Relaxed structures: InNaO

Biaxial strain was applied to InNaO in the (001) plane. Positive strain is tensile. Indices refer to the conventional cell of the ordered crystal (P4/mmm). The atoms and the rest of the lattice relaxed, so that the only stress is the imposed one.

InNaO (P4/mmm), -1% biaxial strain in the (001) plane, relaxed in PBEsol (VASP):
{"group": "P4/mmm", "cell": {"a": 3.313, "c": 4.454}, "sites": [["In", "1a", 0, 0, 0], ["Na", "1d", 0.5, 0.5, 0.5], ["O", "1b", 0, 0, 0.5]]}

InNaO (P4/mmm), +2% biaxial strain in the (001) plane, relaxed in PBEsol (VASP):
{"group": "P4/mmm", "cell": {"a": 3.414, "c": 4.429}, "sites": [["In", "1a", 0, 0, 0], ["Na", "1d", 0.5, 0.5, 0.5], ["O", "1b", 0, 0, 0.5]]}

InNaO (P4/mmm), +2% biaxial strain in the (001) plane, other dimensions held, relaxed in PBEsol (VASP):
{"group": "P4/mmm", "cell": {"a": 3.414, "c": 4.445}, "sites": [["In", "1a", 0, 0, 0], ["Na", "1d", 0.5, 0.5, 0.5], ["O", "1b", 0, 0, 0.5]]}
